Relaxed structures: Mg3GaSn4

Biaxial strain was applied to Mg3GaSn4 in the (001) plane. Positive strain is tensile. Indices refer to the conventional cell of the ordered crystal (Pmmm). On the tetragonal axes of the simpler crystal in which Mg and Ga aren't told apart, (001) is of the type {110}. The atoms and the rest of the lattice relaxed, so that the only stress is the imposed one.

Mg3GaSn4 (Pmmm), relaxed in PBEsol (GPAW):
{"group": "Pmmm", "cell": {"a": 4.29, "b": 4.497, "c": 9.48}, "sites": [["Ga", "1c", 0, 0, 0.5], ["Mg", "1a", 0, 0, 0], ["Mg", "2r", 0, 0.5, 0.2564], ["Sn", "1f", 0.5, 0.5, 0], ["Sn", "1h", 0.5, 0.5, 0.5], ["Sn", "2s", 0.5, 0, 0.2504]]}

Mg3GaSn4 (Pmmm), -1% biaxial strain in the (001) plane, relaxed in r2SCAN (VASP):
{"group": "Pmmm", "cell": {"a": 4.268, "b": 4.457, "c": 9.689}, "sites": [["Ga", "1c", 0, 0, 0.5], ["Mg", "1a", 0, 0, 0], ["Mg", "2r", 0, 0.5, 0.2572], ["Sn", "1f", 0.5, 0.5, 0], ["Sn", "1h", 0.5, 0.5, 0.5], ["Sn", "2s", 0.5, 0, 0.2475]]}

Mg3GaSn4 (Pmmm), -1% biaxial strain in the (001) plane, relaxed in PBEsol (GPAW):
{"group": "Pmmm", "cell": {"a": 4.246, "b": 4.452, "c": 9.582}, "sites": [["Ga", "1c", 0, 0, 0.5], ["Mg", "1a", 0, 0, 0], ["Mg", "2r", 0, 0.5, 0.2562], ["Sn", "1f", 0.5, 0.5, 0], ["Sn", "1h", 0.5, 0.5, 0.5], ["Sn", "2s", 0.5, 0, 0.2499]]}

Mg3GaSn4 (Pmmm), -0.5% biaxial strain in the (001) plane, relaxed in r2SCAN (VASP):
{"group": "Pmmm", "cell": {"a": 4.289, "b": 4.48, "c": 9.618}, "sites": [["Ga", "1c", 0, 0, 0.5], ["Mg", "1a", 0, 0, 0], ["Mg", "2r", 0, 0.5, 0.2575], ["Sn", "1f", 0.5, 0.5, 0], ["Sn", "1h", 0.5, 0.5, 0.5], ["Sn", "2s", 0.5, 0, 0.2481]]}

Mg3GaSn4 (Pmmm), -0.5% biaxial strain in the (001) plane, relaxed in PBEsol (GPAW):
{"group": "Pmmm", "cell": {"a": 4.268, "b": 4.475, "c": 9.526}, "sites": [["Ga", "1c", 0, 0, 0.5], ["Mg", "1a", 0, 0, 0], ["Mg", "2r", 0, 0.5, 0.2563], ["Sn", "1f", 0.5, 0.5, 0], ["Sn", "1h", 0.5, 0.5, 0.5], ["Sn", "2s", 0.5, 0, 0.2502]]}

Mg3GaSn4 (Pmmm), +0.5% biaxial strain in the (001) plane, relaxed in r2SCAN (VASP):
{"group": "Pmmm", "cell": {"a": 4.332, "b": 4.525, "c": 9.522}, "sites": [["Ga", "1c", 0, 0, 0.5], ["Mg", "1a", 0, 0, 0], ["Mg", "2r", 0, 0.5, 0.2579], ["Sn", "1f", 0.5, 0.5, 0], ["Sn", "1h", 0.5, 0.5, 0.5], ["Sn", "2s", 0.5, 0, 0.2486]]}

Mg3GaSn4 (Pmmm), +0.5% biaxial strain in the (001) plane, relaxed in PBEsol (GPAW):
{"group": "Pmmm", "cell": {"a": 4.311, "b": 4.52, "c": 9.432}, "sites": [["Ga", "1c", 0, 0, 0.5], ["Mg", "1a", 0, 0, 0], ["Mg", "2r", 0, 0.5, 0.2565], ["Sn", "1f", 0.5, 0.5, 0], ["Sn", "1h", 0.5, 0.5, 0.5], ["Sn", "2s", 0.5, 0, 0.2505]]}

Mg3GaSn4 (Pmmm), +1% biaxial strain in the (001) plane, relaxed in r2SCAN (VASP):
{"group": "Pmmm", "cell": {"a": 4.354, "b": 4.547, "c": 9.467}, "sites": [["Ga", "1c", 0, 0, 0.5], ["Mg", "1a", 0, 0, 0], ["Mg", "2r", 0, 0.5, 0.2581], ["Sn", "1f", 0.5, 0.5, 0], ["Sn", "1h", 0.5, 0.5, 0.5], ["Sn", "2s", 0.5, 0, 0.2488]]}

Mg3GaSn4 (Pmmm), +1% biaxial strain in the (001) plane, relaxed in PBEsol (GPAW):
{"group": "Pmmm", "cell": {"a": 4.332, "b": 4.542, "c": 9.368}, "sites": [["Ga", "1c", 0, 0, 0.5], ["Mg", "1a", 0, 0, 0], ["Mg", "2r", 0, 0.5, 0.2565], ["Sn", "1f", 0.5, 0.5, 0], ["Sn", "1h", 0.5, 0.5, 0.5], ["Sn", "2s", 0.5, 0, 0.2505]]}

Mg3GaSn4 (Pmmm), +1% biaxial strain in the (001) plane, other dimensions held, relaxed in r2SCAN (VASP):
{"group": "Pmmm", "cell": {"a": 4.354, "b": 4.547, "c": 9.569}, "sites": [["Ga", "1c", 0, 0, 0.5], ["Mg", "1a", 0, 0, 0], ["Mg", "2r", 0, 0.5, 0.258], ["Sn", "1f", 0.5, 0.5, 0], ["Sn", "1h", 0.5, 0.5, 0.5], ["Sn", "2s", 0.5, 0, 0.2486]]}

Mg3GaSn4 (Pmmm), +1% biaxial strain in the (001) plane, other dimensions held, relaxed in PBEsol (GPAW):
{"group": "Pmmm", "cell": {"a": 4.332, "b": 4.542, "c": 9.482}, "sites": [["Ga", "1c", 0, 0, 0.5], ["Mg", "1a", 0, 0, 0], ["Mg", "2r", 0, 0.5, 0.2566], ["Sn", "1f", 0.5, 0.5, 0], ["Sn", "1h", 0.5, 0.5, 0.5], ["Sn", "2s", 0.5, 0, 0.2506]]}
